Trigonal PbB2HfSe6 from first principles

This crystal was modelled from PbB2HfO6 (R-3) by replacing O by Se.

How was it computed?
We optimised the atoms and lattice with plane-wave HSE06 in our DFT code, keeping the symmetry. For comparison we relaxed it with r2SCAN (our DFT code) and the machine-learned potential MACE-MPA-0.

Computing times, on virtual CPUs of a shared AMD EPYC server
Method | k-points | One run
HSE06 (our DFT code) | 5×5×5 | 42 s on 6 CPUs
r2SCAN (our DFT code) | 5×5×5 | 68 s on 1 CPU
r2SCAN+rVV10 (VASP) | 5×5×5 | not given
MS-B86bl (VASP) | 5×5×5 | not given
DD-RSH-CAM (VASP) | 3×3×3 | not given
MACE-MPA-0 | n/a | under 1 s on 1 CPU
One run is the wall time to compute the 10-atom cell from scratch, at fixed geometry with those k-points, plus any analysis of its bands, orbitals and charges, which differs between methods. One run of DD-RSH-CAM (VASP) leaves out the run for its permittivity.

Spin-orbit coupling is left out of the properties listed below, though the crystal holds Pb.

Where are the atoms?
The crystal is trigonal (R-3). Its primitive cell in fractional coordinates:
a, b, c = 6.472, 6.472, 7.944 Å; α, β, γ = 114.04°, 114.04°, 60°
B 0.7631 0.7631 0.2892
B 0.2369 0.2369 0.7108
Se 0.4741 0.7252 0.2713
Se 0.5259 0.2748 0.7287
Se 0.7252 0.072 0.2713
Se 0.2748 0.928 0.7287
Se 0.072 0.4741 0.2713
Se 0.928 0.5259 0.7287
Hf 0.5 0.5 0.5
Pb 0 0 0

Hf has 6 Se at 2.67 Å; B has 3 Se at 1.95 Å; Pb has 6 Se at 3.08 Å.

What is known of its stability?
At 0 K, HSE06 finds no imaginary vibration at the zone centre, though PBEsol in our DFT code finds a vibration that is very soft or unstable.

What does the calculation predict?
Property | HSE06 | r2SCAN | MACE-MPA-0
Band gap (eV) | 1.83 | 1.40 | n/a
Formation energy (eV/atom) | −0.520 | −0.563 | −0.442
Volume per atom (Å³) | 25.43 | 25.29 | 25.75
Bulk modulus (GPa) | n/a | n/a | 42
Harmonic-mean electron mass (m_e) | n/a | 0.385 | n/a

In HSE06 the gap is indirect. LDA in the program VASP disagrees on the band gap, giving 0.85 eV.